Relaxed structures: LaSb2FeO6

Hydrostatic pressure was applied to LaSb2FeO6. The atoms and the lattice relaxed at each pressure.

LaSb2FeO6 (R3), at 2.5 GPa, spin-polarized, relaxed in PBEsol (VASP):
{"group": "R3", "cell": {"a": 5.906, "c": 13.688}, "sites": [["Fe", "3a", 0, 0, 0.7237], ["La", "3a", 0, 0, 0.249], ["O", "9b", 0.0835, 0.4144, 0.2769], ["O", "9b", 0.0912, 0.7382, 0.7764], ["Sb", "3a", 0, 0, 0.0136], ["Sb", "3a", 0, 0, 0.5077]]}

LaSb2FeO6 (R3), at 5 GPa, spin-polarized, relaxed in PBEsol (VASP):
{"group": "R3", "cell": {"a": 5.868, "c": 13.428}, "sites": [["Fe", "3a", 0, 0, 0.7248], ["La", "3a", 0, 0, 0.251], ["O", "9b", 0.0029, 0.2532, 0.61], ["O", "9b", 0.0855, 0.7323, 0.7774], ["Sb", "3a", 0, 0, 0.011], ["Sb", "3a", 0, 0, 0.5048]]}

LaSb2FeO6 (R3), at 7.5 GPa, spin-polarized, relaxed in PBEsol (VASP):
{"group": "R3", "cell": {"a": 5.838, "c": 13.245}, "sites": [["Fe", "3a", 0, 0, 0.7257], ["La", "3a", 0, 0, 0.2521], ["O", "9b", 0.0062, 0.2552, 0.61], ["O", "9b", 0.0818, 0.7286, 0.7781], ["Sb", "3a", 0, 0, 0.0089], ["Sb", "3a", 0, 0, 0.5028]]}
